Orthorhombic Rb3Co2F7 from first principles

The starting structure is that of RbK2Mn2F7 (I4/mmm), with Mn replaced by Co, and K replaced by Rb.

VASP relaxed the atoms and the lattice in PBE+U, with PBE PAW potentials (F, Co, Rb_sv), a 520 eV cutoff, Gaussian smearing of 0.05 eV, U = 3.32 eV on Co d and 5×5×5 k-points along the computed cell's own vectors. r2SCAN was run once at that geometry, with no U, from the same starting spins. The spins are collinear and spin–orbit coupling is left out, so no moment has an orbital part. An atom's moment is the part within a sphere round it, so the atoms' moments needn't add up to the cell's. In a test, such moments on V to Ni lay typically 0.2 to 0.4 μB from measured ordered moments. In a test, a search of spin orders like the one below ended with antiparallel spins for three in four known antiferromagnets, and with parallel ones for seven in eight ferromagnets.

Computing times, on virtual CPUs of a shared Intel Xeon server
Method | k-points | Work | Runs | Total CPU time
PBE+U (VASP) | 5×5×5 | 1 cell of 12 atoms, relaxed | 13 | 16 h
r2SCAN (VASP) | 5×5×5 | 1 cell of 12 atoms, fixed geometry | 1 | 3 h
A total includes any relaxation, mostly from another method's geometry, and further runs for band edges, spin states, other properties or references, whose cells and meshes can differ.

The relaxed crystal lies within 0.1 Å of the higher symmetry I4/mmm. In a test of crystals so near a higher symmetry, about one in twenty had stopped over 1 meV per atom short of its minimum. The PBE+U formation energy is against the pure elements, each relaxed by the same method but with no U on Co. It includes the fitted corrections of Wang et al. (2021) that the Materials Project uses: −0.462 eV for each F and −1.638 eV for each Co. In a test on known compounds, such values lay typically 0.05 eV per atom from measured enthalpies, and over 0.18 in one case of ten. It doesn't show whether the crystal is stable against other compounds.

The crystal is orthorhombic (Fmm2). Its 12-atom cell in POSCAR format:
Rb3Co2F7
1.0
-0.0012 -4.1999 0
-4.1999 -0.0012 0
2.0993 -2.0993 -11.1372
F Co Rb
7 2 3
Direct
0.407 0.0936 0.1886
0.9071 0.5937 0.1886
0.1882 0.8125 0.6294
0.8166 0.1841 0.3726
0.9992 0.0015 0.001
0.0947 0.4062 0.8135
0.5946 0.9061 0.8135
0.9064 0.0943 0.1892
0.0945 0.9062 0.8129
0.3141 0.6866 0.3704
0.6835 0.3172 0.6316
0.5029 0.4979 0.001

Spin moments in μB, in the same order of atoms:
PBE+U: 0.05 0.05 0.03 0.03 0.04 0.05 0.05 2.81 2.81 0.00 0.00 0.00
r2SCAN: 0.06 0.06 0.05 0.05 0.08 0.06 0.06 2.76 2.76 0.00 0.00 0.00

Property | Method and value
Net spin moment of the 12-atom cell | PBE+U gives 6.00 μB, r2SCAN gives 6.00 μB
Formation energy | PBE+U gives −2.702 eV/atom
Volume | PBE+U gives 16.37 Å³ per atom

In PBE+U the state given has parallel spins, and a gap at the computed k-points. Its spins started with sizes of 4 μB on Co. The crystal was first relaxed from a start with parallel spins, and two other patterns of signs were then tried at that geometry. The first state was taken further. The nearest other had antiparallel spins that cancel, and lay within 1 meV per atom of Co of it, above or below. So small a difference leaves the true order open. While the symmetry was kept, the lowest of these states had partly filled d levels and no gap. So it was relaxed again with no symmetry, which lets the d orbitals fill otherwise. That lowered it by 137 meV per atom, and gave the structure and values here. The orders weren't compared again. Any distortions of under 0.02 Å were then averaged out. The crystal started in the space group I4/mmm and ended in Fmm2. That change may belong to this one state at 0 K, and need not be seen in a sample.